Relaxed structures: CaWO4

The amount of Zr in CaWO4 was varied, by putting it in place of one Ca atom in cells of 48 and 24 atoms. In each cell the atoms and the lattice relaxed.

Zr substituting for Ca in CaWO4 (I41/a), 12.5% Zr, spin-polarized, relaxed in r2SCAN:
{"group": "I-4", "cell": {"a": 7.352, "c": 22.44}, "sites": [["Ca", "2a", 0, 0, 0], ["Ca", "2b", 0, 0, 0.5], ["Ca", "2c", 0, 0.5, 0.25], ["Ca", "8g", 0.2483, 0.2506, 0.1273], ["O", "8g", 0.0253, 0.2046, 0.2057], ["O", "8g", 0.0403, 0.3089, 0.8304], ["O", "8g", 0.0405, 0.2308, 0.7147], ["O", "8g", 0.0468, 0.271, 0.328], ["O", "8g", 0.0472, 0.6993, 0.9569], ["O", "8g", 0.0475, 0.6984, 0.4568], ["O", "8g", 0.0534, 0.7918, 0.5844], ["O", "8g", 0.058, 0.7914, 0.0842], ["W", "4e", 0, 0, 0.2515], ["W", "4f", 0, 0.5, 0.5001], ["W", "8g", 0.2468, 0.2529, 0.8704], ["Zr", "2d", 0, 0.5, 0.75]]}

Zr substituting for Ca in CaWO4 (I41/a), 12.5% Zr, spin-polarized, relaxed in PBEsol:
{"group": "I-4", "cell": {"a": 7.319, "c": 22.199}, "sites": [["Ca", "2a", 0, 0, 0], ["Ca", "2b", 0, 0, 0.5], ["Ca", "2c", 0, 0.5, 0.25], ["Ca", "8g", 0.2489, 0.7506, 0.3733], ["O", "8g", 0.0134, 0.2005, 0.2031], ["O", "8g", 0.0351, 0.3099, 0.8297], ["O", "8g", 0.0379, 0.2312, 0.7135], ["O", "8g", 0.0429, 0.263, 0.3249], ["O", "8g", 0.0481, 0.7004, 0.9565], ["O", "8g", 0.0488, 0.7006, 0.4566], ["O", "8g", 0.0559, 0.7911, 0.5854], ["O", "8g", 0.0574, 0.7874, 0.0837], ["W", "4e", 0, 0, 0.2531], ["W", "4f", 0, 0.5, 0.0001], ["W", "8g", 0.2458, 0.2499, 0.8682], ["Zr", "2d", 0, 0.5, 0.75]]}

Zr substituting for Ca in CaWO4 (I41/a), 25% Zr, spin-polarized, relaxed in r2SCAN:
24
Lattice="-3.7709 5.5118 0.1417 3.7709 5.5118 -0.1417 0.091 0 -6.9748" pbc="T T T"
O 1.274 5.1 -6.546
Ca 2.908 6.867 -6.209
O 0.813 7.99 -6.154
O 1.231 2.478 -6.123
W -0.863 7.168 -6.068
O -3 5.1 -5.589
O -0.549 6.095 -4.558
Ca 0.969 4.186 -4.38
W 0.978 9.439 -4.417
O -1.139 3.088 -4.274
O 2.578 5.944 -4.063
O -0.661 8.629 -4.055
O 0.858 2.183 -2.877
O -2.342 5.038 -2.905
W -0.909 1.567 -2.58
Zr -0.909 6.811 -2.58
O 1.096 7.695 -2.425
O 0.524 5.038 -2.255
O 3.146 5.944 -1.38
O -1.157 8.629 -1.105
O -0.678 3.088 -0.887
W 0.976 3.927 -0.885
Ca -2.786 4.186 -0.78
O -1.268 6.095 -0.602

Zr substituting for Ca in CaWO4 (I41/a), 25% Zr, spin-polarized, relaxed in PBEsol:
24
Lattice="-3.6737 5.4281 0.0734 3.6737 5.4281 -0.0734 -0.0437 0 -7.1345" pbc="T T T"
O 0.88 5.179 -6.643
O 0.498 7.96 -6.284
Ca -0.957 1.382 -6.224
O 1.263 2.532 -6.238
W -0.957 6.759 -6.224
O -2.793 5.179 -5.806
O -0.515 5.996 -4.586
O -1.233 2.991 -4.463
W 0.865 9.371 -4.541
Ca 0.883 4.075 -4.426
O 2.498 5.781 -4.139
O -0.674 8.551 -4.009
O 0.761 2.12 -3.001
O -2.328 4.959 -3.027
W -0.935 1.443 -2.657
Zr -0.935 6.722 -2.657
O 1.043 7.548 -2.387
O 0.458 4.959 -2.287
O 2.98 5.781 -1.322
O -1.195 8.551 -1.305
O -0.636 2.991 -0.851
Ca -2.752 4.075 -0.888
W 0.939 3.943 -0.847
O -1.355 5.996 -0.728
